Relaxed structures: CSi7

A uniaxial stress strained CSi7 along [010]. Positive strain is tensile. The atoms and the rest of the lattice relaxed, so that the only stress is the imposed one.

CSi7 (Amm2), -1% uniaxial strain along [010], relaxed in PBEsol (GPAW):
{"group": "Amm2", "cell": {"a": 3.639, "b": 7.291, "c": 10.412}, "sites": [["C", "2b", 0.5, 0, 0.7491], ["Si", "2a", 0, 0, 0.3748], ["Si", "2a", 0, 0, 0.8528], ["Si", "2b", 0.5, 0, 0.2452], ["Si", "4d", 0, 0.2487, 0.0012], ["Si", "4e", 0.5, 0.2203, 0.6378]]}

CSi7 (Amm2), -0.5% uniaxial strain along [010], relaxed in PBEsol (GPAW):
{"group": "Amm2", "cell": {"a": 3.636, "b": 7.328, "c": 10.391}, "sites": [["C", "2b", 0.5, 0, 0.7492], ["Si", "2a", 0, 0, 0.3749], ["Si", "2a", 0, 0, 0.8532], ["Si", "2b", 0.5, 0, 0.2447], ["Si", "4d", 0, 0.2491, 0.001], ["Si", "4e", 0.5, 0.2201, 0.6381]]}

CSi7 (Amm2), +0.5% uniaxial strain along [010], relaxed in PBEsol (GPAW):
{"group": "Amm2", "cell": {"a": 3.631, "b": 7.402, "c": 10.351}, "sites": [["C", "2b", 0.5, 0, 0.7493], ["Si", "2a", 0, 0, 0.3751], ["Si", "2a", 0, 0, 0.8537], ["Si", "2b", 0.5, 0, 0.2438], ["Si", "4d", 0, 0.2496, 0.0005], ["Si", "4e", 0.5, 0.2199, 0.6385]]}

CSi7 (Amm2), +1% uniaxial strain along [010], relaxed in PBEsol (GPAW):
{"group": "Amm2", "cell": {"a": 3.629, "b": 7.439, "c": 10.329}, "sites": [["C", "2b", 0.5, 0, 0.7493], ["Si", "2a", 0, 0, 0.3752], ["Si", "2a", 0, 0, 0.8539], ["Si", "2b", 0.5, 0, 0.2434], ["Si", "4d", 0, 0.2498, 0.0003], ["Si", "4e", 0.5, 0.2199, 0.6388]]}

CSi7 (Amm2), +1% uniaxial strain along [010], other dimensions held, relaxed in PBEsol (GPAW):
{"group": "Amm2", "cell": {"a": 3.634, "b": 7.439, "c": 10.373}, "sites": [["C", "2b", 0.5, 0, 0.7491], ["Si", "2a", 0, 0, 0.3752], ["Si", "2a", 0, 0, 0.8539], ["Si", "2b", 0.5, 0, 0.2437], ["Si", "4d", 0, 0.25, 0.5004], ["Si", "4e", 0.5, 0.22, 0.6386]]}
